Mo2WN3 (P-6)

Mo2WN3 was derived from Ta2WN3 (P-6; itself made from TaN by substitution) by replacing Ta by Mo.

Method
Structure relaxed by PBE in the program GPAW. Relaxed separately: the machine-learned potential MACE-MPA-0 and PBEsol (VASP).

Computing times, on virtual CPUs of a shared server
Method | k-points | One run
PBE (GPAW) | 9×9×14 | 3 min on 6 CPUs
PBEsol (VASP) | 9×9×14 | not given
MACE-MPA-0 | n/a | under 1 s on 1 CPU
One run is the wall time to compute the 6-atom cell from scratch, at fixed geometry with those k-points, plus any analysis of its bands, orbitals and charges, which differs between methods.

The density of states is a broadened average over interpolated bands, and can be 20% or more from the value at the Fermi level itself.

Properties
Property | PBE | MACE-MPA-0 | PBEsol
Formation energy (eV/atom) | −0.148 | −0.222 | −0.345
Volume per atom (Å³) | 10.92 | 10.76 | 10.63
Density of states at E_F (states/eV per atom) | 0.89 | n/a | 0.85

It has no band gap in PBE, and the states at the Fermi level are mainly Mo d. Local-orbital vdW-DF-cx in the program SIESTA disagrees on the formation energy, giving −0.525 eV/atom.

Stability
At 0 K, MACE-MPA-0 finds it unstable, with imaginary vibration at the zone centre (down to 29i cm⁻¹).

Structure
data_Mo2WN3
_symmetry_space_group_name_H-M 'P-6'
_symmetry_Int_Tables_number 174
_cell_length_a 5.131
_cell_length_b 5.131
_cell_length_c 2.873
_cell_angle_alpha 90
_cell_angle_beta 90
_cell_angle_gamma 120
loop_
_atom_site_label
_atom_site_fract_x
_atom_site_fract_y
_atom_site_fract_z
N1 0.0511 0.3273 0
Mo1 0.6667 0.3333 0
Mo2 0.3333 0.6667 0.5
W1 0 0 0.5